Relaxed structures: TiSi

In TiSi, every Ti atom was replaced by Mo or Hf. Each began in the structure of TiSi, and the atoms and the lattice relaxed within its symmetry.

MoSi (Cmmm), unstable to distortion according to a learned potential, relaxed in PBEsol (ABINIT):
{"group": "Cmmm", "cell": {"a": 3.245, "b": 4.511, "c": 3.853}, "sites": [["Mo", "2b", 0, 0.5, 0], ["Si", "2d", 0, 0, 0.5]]}

MoSi (Cmmm), held on the lattice of TiSi, relaxed in PBEsol (ABINIT):
{"group": "Cmmm", "cell": {"a": 3.623, "b": 4.117, "c": 3.793}, "sites": [["Mo", "2b", 0, 0.5, 0], ["Si", "2d", 0, 0, 0.5]]}
